Tetragonal RbKAu4P2 from first principles

The starting structure is a calculated one from the Open Quantum Materials Database.

How was it computed?
Our DFT code relaxed the cell in PBEsol, with our DFT code's soft PAW datasets, plane waves to 420 eV, Gaussian smearing of 0.02 eV. That geometry also served for G0W0@r2SCAN (VASP). A copy was also relaxed with the machine-learned potential MACE-MPA-0.

Computing times, on virtual CPUs of a shared AMD EPYC server
Method | k-points | One run
PBEsol (our DFT code) | 5×5×5 | 43 s on 1 CPU
r2SCAN (our DFT code) | 5×5×5 | 38 s on 1 CPU
rMS-RPBEl (VASP) | 5×5×5 | not given
ωB97X (VASP) | 3×3×3 | not given
HSE06 (our DFT code) | 3×3×3 | 53 s on 1 CPU
G0W0@r2SCAN (VASP) | 3×3×3 | not given
evGW0@r2SCAN (VASP) | 3×3×3 | not given
MACE-MPA-0 | n/a | under 1 s on 1 CPU
One run is the wall time to compute the 8-atom cell from scratch, at fixed geometry with those k-points, plus any analysis of its bands, orbitals and charges, which differs between methods.

The relaxed crystal lies within 0.1 Å of the higher symmetry I-4m2. In a test of crystals so near a higher symmetry, about one in twenty had stopped over 1 meV per atom short of its minimum. The G0W0@r2SCAN gap is rough, as its basis and k-mesh aren't fully converged. The formation energy's elemental references include orthorhombic P.

Where are the atoms?
Tetragonal, I-4 (No. 82), with a = 5.791 Å, c = 14.568 Å
P 2b (0, 0, 1/2), 2d (1/2, 0, 1/4)
K 2c (0, 1/2, 1/4)
Rb 2a (0, 0, 0)
Au 8g (0.249, 0.008, 0.3745)

What does the calculation predict?
Property | PBEsol | G0W0@r2SCAN | MACE-MPA-0
Band gap (eV) | 0.61 | 0.95 | n/a
Formation energy (eV/atom) | −0.334 | n/a | −0.375
Volume per atom (Å³) | 30.53 | n/a | 32.86
Bulk modulus (GPa) | 34 | n/a | n/a

In PBEsol the gap is direct; the valence edge is mainly Au d and Au s. The self-consistent evGW0@r2SCAN in the program VASP gives a band gap of 0.89 eV. ωB97X typically makes a semiconductor's gap 4.2 eV too wide. The hybrid ωB97X in the program VASP disagrees on the band gap, giving 4.83 eV. rMS-RPBEl typically makes a semiconductor's gap 0.8 eV too narrow. rMS-RPBEl in the program VASP disagrees on the band gap, giving 1.35 eV.

What is known of its stability?
At 0 K, PBEsol finds no imaginary vibration at the zone centre, though PBEsol in the program VASP finds a vibration that is very soft or unstable.